Orthorhombic Mg2BiSbN4 from first principles

This crystal was built from Mg2InSbN4 (Pmn21) by replacing In by Bi.

How was it computed?
We optimised the atoms and lattice with plane-wave HSE06 in VASP, keeping the symmetry. For comparison we relaxed it with r2SCAN (VASP) and the machine-learned potential SevenNet-l3i5+D3(BJ).

Computing times, on virtual CPUs of a shared AMD EPYC server
Method | k-points | One run
HSE06 (VASP) | 3×3×3 | 12 min on 16 CPUs
r2SCAN (VASP) | 4×4×5 | 5.6 min on 4 CPUs
TASK (VASP) | 4×4×5 | 5 min on 2 CPUs
DD-RSH-CAM (VASP) | 2×2×3 | 3.8 min on 12 CPUs
G0W0@PBEsol (VASP) | 2×3×3 | 42 min on 16 CPUs
evGW@r2SCAN (VASP) | 2×2×2 | 36 min on 16 CPUs
SevenNet-l3i5+D3(BJ) | n/a | 1.4 s on 1 CPU
One run is the wall time to compute the 16-atom cell from scratch, at fixed geometry with those k-points, plus any analysis of its bands, orbitals and charges, which differs between methods. One run of DD-RSH-CAM (VASP) leaves out the run for its permittivity. Semilocal runs correct the energies, forces and stresses of HSE06 (VASP) for a coarse k-mesh, and a single run's time leaves them out.

Spin-orbit coupling is left out of the properties listed below, though the crystal holds Bi and Sb. The HSE06 k-mesh is coarse, which can put its gap about 0.05 eV off.

Where are the atoms?
The crystal is orthorhombic (Pmn21). Its primitive cell in POSCAR format:
Mg2BiSbN4
1.0
7.6244 0 0
0 5.7932 0
0 0 5.4081
N Mg Bi Sb
8 4 2 2
Direct
0 0.6524 0.913
0.5 0.3476 0.413
0 0.3132 0.3755
0.5 0.6868 0.8755
0.2146 0.165 0.8802
0.2854 0.835 0.3802
0.7854 0.165 0.8802
0.7146 0.835 0.3802
0.251 0.8263 0.9974
0.249 0.1737 0.4974
0.749 0.8263 0.9974
0.751 0.1737 0.4974
0 0.6921 0.4906
0.5 0.3079 0.9906
0 0.315 0.0005
0.5 0.685 0.5005

What does the calculation predict?
Property | HSE06 | r2SCAN | SevenNet-l3i5+D3(BJ)
Band gap (eV) | 1.54 | 1.20 | n/a
Formation energy (eV/atom) | −0.064 | −0.212 | −0.228
Volume per atom (Å³) | 14.93 | 15.08 | 14.90
Harmonic-mean electron mass (m_e) | n/a | 0.588 | n/a

In HSE06 the gap is indirect. evGW@r2SCAN tends to overestimate gaps. The self-consistent evGW@r2SCAN in the program VASP gives a band gap of 1.68 eV. Local-orbital vdW-DF-cx in the program SIESTA disagrees on the band gap, giving 0.77 eV.